Relaxed structures: BP

In BP, one B atom in 27 was replaced by Cd or In. All runs used one cell of 54 atoms, in which the atoms and the lattice relaxed.

BP (F-43m), relaxed in r2SCAN+rVV10 (our DFT code):
{"group": "F-43m", "cell": {"a": 4.531}, "sites": [["B", "4a", 0, 0, 0], ["P", "4d", 0.25, 0.25, 0.75]]}

Cd substituting for B in BP (F-43m), 1 in 27, spin-polarized, relaxed in r2SCAN (our DFT code):
{"group": "F-43m", "cell": {"a": 13.76}, "sites": [["B", "16e", 0.1665, 0.1665, 0.3335], ["B", "16e", 0.1666, 0.1666, 0.6666], ["B", "24f", 0, 0, 0.3335], ["B", "48h", 0.0003, 0.1689, 0.1689], ["Cd", "4a", 0, 0, 0], ["P", "4d", 0.25, 0.25, 0.75], ["P", "16e", 0.0833, 0.0833, 0.4167], ["P", "16e", 0.0966, 0.0966, 0.0966], ["P", "24g", 0.0824, 0.25, 0.25], ["P", "48h", 0.0831, 0.0831, 0.7499]]}

Cd substituting for B in BP (F-43m), 1 in 27, spin-polarized, relaxed in PBEsol (Quantum ESPRESSO):
{"group": "F-43m", "cell": {"a": 13.704}, "sites": [["B", "16e", 0.1665, 0.1665, 0.3335], ["B", "16e", 0.1666, 0.1666, 0.6666], ["B", "24f", 0, 0, 0.3335], ["B", "48h", 0, 0.1689, 0.1689], ["Cd", "4a", 0, 0, 0], ["P", "4d", 0.25, 0.25, 0.75], ["P", "16e", 0.0833, 0.0833, 0.4167], ["P", "16e", 0.0969, 0.0969, 0.0969], ["P", "24g", 0.0824, 0.25, 0.25], ["P", "48h", 0.0831, 0.0831, 0.75]]}

Cd substituting for B in BP (F-43m), 1 in 27, spin-polarized, relaxed in r2SCAN+rVV10 (our DFT code):
{"group": "F-43m", "cell": {"a": 13.741}, "sites": [["B", "16e", 0.1665, 0.1665, 0.3335], ["B", "16e", 0.1666, 0.1666, 0.6666], ["B", "24f", 0, 0, 0.3335], ["B", "48h", 0.0003, 0.1689, 0.1689], ["Cd", "4a", 0, 0, 0], ["P", "4d", 0.25, 0.25, 0.75], ["P", "16e", 0.0833, 0.0833, 0.4167], ["P", "16e", 0.0966, 0.0966, 0.0966], ["P", "24g", 0.0824, 0.25, 0.25], ["P", "48h", 0.0831, 0.0831, 0.75]]}

In substituting for B in BP (F-43m), 1 in 27, relaxed in r2SCAN (our DFT code):
{"group": "F-43m", "cell": {"a": 13.779}, "sites": [["B", "16e", 0.1665, 0.1665, 0.3335], ["B", "16e", 0.1666, 0.1666, 0.6666], ["B", "24f", 0, 0, 0.3336], ["B", "48h", 0.0005, 0.1693, 0.1693], ["In", "4a", 0, 0, 0], ["P", "4d", 0.25, 0.25, 0.75], ["P", "16e", 0.0833, 0.0833, 0.4167], ["P", "16e", 0.0967, 0.0967, 0.0967], ["P", "24g", 0.0821, 0.25, 0.25], ["P", "48h", 0.0831, 0.0831, 0.7499]]}

In substituting for B in BP (F-43m), 1 in 27, relaxed in PBEsol (Quantum ESPRESSO):
{"group": "F-43m", "cell": {"a": 13.723}, "sites": [["B", "16e", 0.1665, 0.1665, 0.3335], ["B", "16e", 0.1666, 0.1666, 0.6666], ["B", "24f", 0, 0, 0.3336], ["B", "48h", 0.0002, 0.1693, 0.1693], ["In", "4a", 0, 0, 0], ["P", "4d", 0.25, 0.25, 0.75], ["P", "16e", 0.0833, 0.0833, 0.4167], ["P", "16e", 0.0971, 0.0971, 0.0971], ["P", "24g", 0.0821, 0.25, 0.25], ["P", "48h", 0.0831, 0.0831, 0.7499]]}

In substituting for B in BP (F-43m), 1 in 27, relaxed in r2SCAN+rVV10 (our DFT code):
{"group": "F-43m", "cell": {"a": 13.76}, "sites": [["B", "16e", 0.1665, 0.1665, 0.3335], ["B", "16e", 0.1666, 0.1666, 0.6666], ["B", "24f", 0, 0, 0.3336], ["B", "48h", 0.0004, 0.1693, 0.1693], ["In", "4a", 0, 0, 0], ["P", "4d", 0.25, 0.25, 0.75], ["P", "16e", 0.0833, 0.0833, 0.4167], ["P", "16e", 0.0967, 0.0967, 0.0967], ["P", "24g", 0.0821, 0.25, 0.25], ["P", "48h", 0.0831, 0.0831, 0.7499]]}

In substituting for B in BP (F-43m), 1 in 27, relaxed in HSE06 (our DFT code):
{"group": "F-43m", "cell": {"a": 13.739}, "sites": [["B", "16e", 0.1665, 0.1665, 0.3335], ["B", "16e", 0.1666, 0.1666, 0.6666], ["B", "24f", 0, 0, 0.3336], ["B", "48h", 0.0004, 0.1693, 0.1693], ["In", "4a", 0, 0, 0], ["P", "4d", 0.25, 0.25, 0.75], ["P", "16e", 0.0833, 0.0833, 0.4167], ["P", "16e", 0.0968, 0.0968, 0.0968], ["P", "24g", 0.0822, 0.25, 0.25], ["P", "48h", 0.0831, 0.0831, 0.7499]]}
